Computed properties of ZnPb3Si2 (Pn-3m)

ZnPb3Si2 was derived from Mg2Si (Fm-3m) by replacing Mg by Zn, then replacing 75% of the Zn by Pb in an ordered pattern.

VASP relaxed the cell in r2SCAN, with PBE PAW potentials (Si, Zn, Pb_d), a 450 eV cutoff, Gaussian smearing of 0.1 eV. A copy was also relaxed with PBEsol (VASP) and TM (VASP).

Computing times, on virtual CPUs of a shared Intel Xeon server
Method | k-points | One run
r2SCAN (VASP) | 5×5×5 | not given
r2SCAN (GPAW) | 5×5×5 | 13 min on 8 CPUs
PBEsol (VASP) | 5×5×5 | not given
rSCAN (GPAW) | 5×5×5 | 7.9 min on 2 CPUs
TM (VASP) | 5×5×5 | not given
HSE06 (VASP) | 3×3×3 | not given
One run is the wall time to compute the 12-atom cell from scratch, at fixed geometry with those k-points, plus any analysis of its bands, orbitals and charges, which differs between methods.

A machine-learned potential finds that this structure, once disturbed, distorts and gains at least 106 meV per atom. TM is Tao and Mo's meta-GGA, which comes from an expansion of the density matrix. The density of states is a broadened average over interpolated bands, and can be 20% or more from the value at the Fermi level itself.

Method | Formation energy (eV/atom) | Volume per atom (Å³) | Density of states within 0.4 eV of E_F (states/eV per atom)
r2SCAN | 0.447 | 26.94 | 0.47
PBEsol | 0.400 | 26.09 | 0.50
TM | 0.452 | 25.74 | 0.51

It has no band gap in r2SCAN. With 7×7×7 k-points in place of 5×5×5, r2SCAN gives a density of states within 0.4 eV of E_F of 0.43 states/eV per atom.

At 0 K, PBEsol finds it unstable, with imaginary vibration at the zone centre (down to 59i cm⁻¹). In r2SCAN it is unstable against its elements.

The crystal is cubic (Pn-3m). Its primitive cell in JSON:
{"lattice_angstrom": [[-6.8633, 0.0, 0.0], [0.0, 0.0, 6.8633], [0.0, 6.8633, 0.0]], "species": ["Pb", "Pb", "Pb", "Pb", "Pb", "Pb", "Zn", "Zn", "Si", "Si", "Si", "Si"], "fractional": [[0.75, 0.25, 0.25], [0.75, 0.75, 0.75], [0.25, 0.25, 0.75], [0.25, 0.75, 0.75], [0.25, 0.25, 0.25], [0.75, 0.75, 0.25], [0.25, 0.75, 0.25], [0.75, 0.25, 0.75], [0.0, 0.0, 0.0], [0.0, 0.5, 0.5], [0.5, 0.0, 0.5], [0.5, 0.5, 0.0]]}